Triclinic TaNbBr5Cl3 from first principles

TaNbBr5Cl3 was derived from NbCl4 (C2/m) by replacing 62.5% of the Cl by Br in an ordered pattern, then replacing 50% of the Nb by Ta in an ordered pattern.

PBE+D3(BJ): plane-wave DFT, gave the structure
r2SCANh: hybrid DFT, at the PBE+D3(BJ) geometry
r2SCAN+SOC: meta-GGA DFT, at the PBE+D3(BJ) geometry

Computing times, on virtual CPUs of a shared Intel Xeon (Granite Rapids) server
Method | k-points | One run
PBE+D3(BJ) | 5×5×4 | 3.9 min on 1 CPU
r2SCAN+SOC | 5×5×4 | 12 min on 2 CPUs
r2SCANh | 3×3×3 | 4.9 min on 4 CPUs
One run is the wall time to compute the 10-atom cell from scratch, at fixed geometry with those k-points, plus any analysis of its bands, orbitals and charges, which differs between methods.

The formation energy's elemental references include the Br2 molecule.

The crystal is triclinic (P1). Its primitive cell in JSON:
{"lattice_angstrom": [[-6.0867, -3.4693, 0.092], [-6.0911, 3.4769, 0.0881], [5.596, 0.0002, -6.5512]], "species": ["Cl", "Cl", "Cl", "Br", "Br", "Br", "Br", "Br", "Ta", "Nb"], "fractional": [[0.6778, 0.6843, 0.1431], [0.3225, 0.327, 0.8619], [0.2115, 0.2016, 0.1619], [0.7818, 0.7769, 0.8267], [0.7166, 0.2126, 0.684], [0.7916, 0.2876, 0.319], [0.2843, 0.7917, 0.3184], [0.2091, 0.7171, 0.6823], [0.2233, 0.7798, 0.0013], [0.7816, 0.2216, 0.0013]]}

Band gap (eV): PBE+D3(BJ) gives 0.85, r2SCANh gives 1.77, r2SCAN+SOC gives 1.09
Formation energy (eV/atom): PBE+D3(BJ) gives −1.224
Volume per atom (Å³): PBE+D3(BJ) gives 27.36
Bulk modulus (GPa): PBE+D3(BJ) gives 16

In PBE+D3(BJ) the gap is nearly direct; the valence edge is mainly Nb d and Ta d; the conduction edge is mainly Nb d and Ta d.

At 0 K, PBE+D3(BJ) finds no imaginary vibration at the zone centre.